Crystal record: WGePt (I4mm)

This crystal was built from WGeSi (I4mm; itself made from WSi2 by substitution) by replacing Si by Pt.

PBE: plane-wave DFT (VASP), gave the structure

Computing times, on virtual CPUs of a shared server
Method | k-points | One run
PBE (VASP) | 12×12×12 | 77 s on 1 CPU
r2SCAN+rVV10 (VASP) | 12×12×12 | 2.5 min on 2 CPUs
One run is the wall time to compute the 3-atom cell from scratch, at fixed geometry with those k-points, plus any analysis of its bands, orbitals and charges, which differs between methods.

A machine-learned potential finds that this structure, once disturbed, distorts and gains at least 193 meV per atom. The density of states is a broadened average over interpolated bands, and can be 20% or more from the value at the Fermi level itself. The Fermi velocity is from interpolated bands, which at times puts it 10 to 20% too low.

The crystal is tetragonal (I4mm). Its primitive cell in JSON:
{"lattice_angstrom": [[0.0, -3.4994, 0.0], [3.4994, 0.0, 0.0], [-1.7497, -1.7497, 3.9502]], "species": ["Pt", "Ge", "W"], "fractional": [[0.3345, 0.6655, 0.331], [0.666, 0.334, 0.668], [0.9995, 0.0005, 0.0011]]}

Property | PBE
Formation energy (eV/atom) | 0.277
Volume per atom (Å³) | 16.12
Density of states at E_F (states/eV per atom) | 0.58
Mean Fermi velocity (10⁵ m/s) | 4.1

It has no band gap in PBE, and the states at the Fermi level are mainly W d and Pt d. The machine-learned potential SevenNet-l3i5 has no result, as it relaxes the crystal to another structure.

In PBE it is unstable against its elements.